Relaxed structures: Rb2CaH4

The outermost plane of H on both faces of a (001) film of Rb2CaH4 was replaced by F, Cl or Br. The film has 14 atoms in its cell. They relaxed, at the in-plane lattice that an earlier step gave it.

A (001) film of Rb2CaH4, about 15 Å thick, relaxed in PBEsol (GPAW):
14
Lattice="4.4393 0 0 0 4.4393 0 0 0 24.8565" pbc="T T F"
H 2.22 2.22 6.494
Rb 0 0 6.604
H 2.22 0 8.768
H 0 2.22 8.768
Ca 2.22 2.22 8.773
Rb 0 0 10.935
H 2.22 2.22 11.064
H 0 0 13.792
Rb 2.22 2.22 13.922
Ca 0 0 16.083
H 2.22 0 16.088
H 0 2.22 16.088
Rb 2.22 2.22 18.253
H 0 0 18.362

A (001) film of Rb2CaH4, about 15 Å thick, relaxed in rev-vdW-DF2 (CP2K):
14
Lattice="4.4393 0 0 0 4.4393 0 0 0 24.8565" pbc="T T F"
H 2.22 2.22 6.395
Rb 0 0 6.48
H 2.22 0 8.707
H 0 2.22 8.707
Ca 2.22 2.22 8.709
Rb 0 0 10.92
H 2.22 2.22 11.032
H 0 0 13.824
Rb 2.22 2.22 13.937
Ca 0 0 16.147
H 2.22 0 16.149
H 0 2.22 16.149
Rb 2.22 2.22 18.376
H 0 0 18.461

A (001) film of Rb2CaH4, about 15 Å thick, with F for the outermost H, relaxed in PBEsol (GPAW):
14
Lattice="4.4393 0 0 0 4.4393 0 0 0 24.8654" pbc="T T F"
F 2.22 2.22 6.569
Rb 0 0 6.687
Ca 2.22 2.22 8.745
H 2.22 0 8.763
H 0 2.22 8.763
Rb 0 0 10.948
H 2.22 2.22 11.064
H 0 0 13.801
Rb 2.22 2.22 13.917
Ca 0 0 16.12
H 2.22 0 16.102
H 0 2.22 16.102
Rb 2.22 2.22 18.179
F 0 0 18.296

A (001) film of Rb2CaH4, about 15 Å thick, with F for the outermost H, relaxed in rev-vdW-DF2 (CP2K):
14
Lattice="4.4393 0 0 0 4.4393 0 0 0 24.8654" pbc="T T F"
Rb 0 0 6.546
F 2.22 2.22 6.46
H 2.22 0 8.702
H 0 2.22 8.702
Ca 2.22 2.22 8.69
Rb 0 0 10.929
H 2.22 2.22 11.033
H 0 0 13.832
Rb 2.22 2.22 13.936
Ca 0 0 16.175
H 2.22 0 16.163
H 0 2.22 16.163
Rb 2.22 2.22 18.319
F 0 0 18.405

A (001) film of Rb2CaH4, about 15 Å thick, with Cl for the outermost H, relaxed in PBEsol (GPAW):
14
Lattice="4.4393 0 0 0 4.4393 0 0 0 24.8654" pbc="T T F"
Cl 2.22 2.22 6.061
Rb 0 0 6.493
H 2.22 0 8.799
H 0 2.22 8.799
Ca 2.22 2.22 8.799
Rb 0 0 10.935
H 2.22 2.22 11.071
H 0 0 13.794
Rb 2.22 2.22 13.931
Ca 0 0 16.067
H 2.22 0 16.066
H 0 2.22 16.066
Rb 2.22 2.22 18.373
Cl 0 0 18.805

A (001) film of Rb2CaH4, about 15 Å thick, with Cl for the outermost H, relaxed in rev-vdW-DF2 (CP2K):
14
Lattice="4.4393 0 0 0 4.4393 0 0 0 24.8654" pbc="T T F"
Cl 2.22 2.22 5.955
Rb 0 0 6.37
H 2.22 0 8.733
H 0 2.22 8.733
Ca 2.22 2.22 8.743
Rb 0 0 10.917
H 2.22 2.22 11.043
H 0 0 13.822
Rb 2.22 2.22 13.948
Ca 0 0 16.122
H 2.22 0 16.132
H 0 2.22 16.132
Rb 2.22 2.22 18.496
Cl 0 0 18.911

A (001) film of Rb2CaH4, about 15 Å thick, with Br for the outermost H, relaxed in PBEsol (GPAW):
14
Lattice="4.4393 0 0 0 4.4393 0 0 0 24.8654" pbc="T T F"
Br 2.22 2.22 5.872
Rb 0 0 6.556
H 2.22 0 8.812
H 0 2.22 8.812
Ca 2.22 2.22 8.797
Rb 0 0 10.938
H 2.22 2.22 11.067
H 0 0 13.799
Rb 2.22 2.22 13.927
Ca 0 0 16.068
H 2.22 0 16.054
H 0 2.22 16.054
Rb 2.22 2.22 18.309
Br 0 0 18.993

A (001) film of Rb2CaH4, about 15 Å thick, with Br for the outermost H, relaxed in rev-vdW-DF2 (CP2K):
14
Lattice="4.4393 0 0 0 4.4393 0 0 0 24.8654" pbc="T T F"
Br 2.22 2.22 5.757
Rb 0 0 6.455
H 2.22 0 8.745
H 0 2.22 8.745
Ca 2.22 2.22 8.741
Rb 0 0 10.922
H 2.22 2.22 11.039
H 0 0 13.827
Rb 2.22 2.22 13.944
Ca 0 0 16.125
H 2.22 0 16.12
H 0 2.22 16.12
Rb 2.22 2.22 18.41
Br 0 0 19.108
